HfRh2Zn (Pmmm)

HfRh2Zn was derived from TaRh2Zn (Pmmm) by replacing Ta by Hf.

How was it computed?
Our DFT code relaxed the cell in r2SCAN, with our DFT code's soft PAW datasets, plane waves to 500 eV, Gaussian smearing of 0.1 eV. A copy was also relaxed with the hybrid HSE06 (our DFT code) and PBEsol (our DFT code).

Computing times, on virtual CPUs of a shared AMD EPYC server
Method | k-points | One run
r2SCAN (our DFT code) | 13×11×7 | 62 s on 1 CPU
PBEsol (our DFT code) | 13×11×7 | 39 s on 1 CPU
r2SCAN+SOC (our DFT code) | 13×11×7 | 68 s on 2 CPUs
r2SCAN-L (VASP) | 13×11×7 | not given
HSE06 (our DFT code) | 12×10×7 | 62 s on 6 CPUs
PBEsol+DMFT (w2dynamics) | 14×14×8 | not given
One run is the wall time to compute the 4-atom cell from scratch, at fixed geometry with those k-points, plus any analysis of its bands, orbitals and charges, which differs between methods. DMFT's k-points and times are for primitive cells, which can have fewer atoms, and one run covers its bands and all the iterations of its loop.

To within 0.02 Å, the relaxed crystal has the higher symmetry P4/mmm. In a test of crystals so near a higher symmetry, about one in twenty had stopped over 1 meV per atom short of its minimum.

What does the calculation predict?
Formation energy (eV/atom): r2SCAN gives −0.848, HSE06 gives −0.994, PBEsol gives −0.776
Volume per atom (Å³): r2SCAN gives 15.21, HSE06 gives 15.26, PBEsol gives 14.97
Bulk modulus (GPa): HSE06 gives 187, PBEsol gives 198
Shear modulus (GPa): HSE06 gives 70, PBEsol gives 50
Highest TO phonon at Γ (cm⁻¹): HSE06 gives 210, PBEsol gives 209

It has no band gap in r2SCAN. It has none in HSE06 either. The machine-learned potential MACE-MPA-0 has no result, as it relaxes the parent to another structure. Dynamical mean-field theory (PBEsol+DMFT in w2dynamics; U = 4.5 eV and J = 0.67 eV on Rh d) describes the paramagnet at 600 K. Such results depend on U and J. The paramagnet is a Fermi liquid. It has a mass enhancement of 1.1 and no large unscreened d moment.

What is known of its stability?
At 0 K, PBEsol finds no imaginary vibration at the zone centre.

Where are the atoms?
The crystal is orthorhombic (Pmmm). Its primitive cell in extended XYZ format, in Å:
4
Lattice="3.1955 0 0 0 3.1884 0 0 0 5.9716" pbc="T T T"
Zn 0 0 2.986
Rh 1.598 1.594 1.553
Rh 1.598 1.594 4.418
Hf 0 0 0